Relaxed structures: NaDySe2

Films of NaDySe2 with (11-20) faces were cut to different thicknesses. Each has the bulk's composition, and bare surfaces. The in-plane lattice was held at the bulk's, and all atoms relaxed.

NaDySe2 (R-3m), spin-polarized, relaxed in PBEsol:
{"group": "R-3m", "cell": {"a": 4.087, "c": 20.658}, "sites": [["Dy", "3b", 0, 0, 0.5], ["Na", "3a", 0, 0, 0], ["Se", "6c", 0, 0, 0.2433]]}

NaDySe2 (R-3m), spin-polarized, relaxed in r2SCAN:
{"group": "R-3m", "cell": {"a": 4.147, "c": 20.685}, "sites": [["Dy", "3b", 0, 0, 0.5], ["Na", "3a", 0, 0, 0], ["Se", "6c", 0, 0, 0.2436]]}

The (11-20) surface of NaDySe2 (R-3m), 4.1 Å film, spin-polarized, relaxed in PBEsol:
8
Lattice="7.2792 0.0001 0 -2.2947 6.6965 0 0 0 15.0434" pbc="T T F"
Se 1.44 1.527 6.373
Se 3.545 5.169 6.373
Na -1.147 3.348 6.714
Dy 3.64 0 7.01
Dy 2.492 3.348 8.033
Na 0 0 8.329
Se 4.692 1.821 8.67
Se 0.292 4.876 8.67
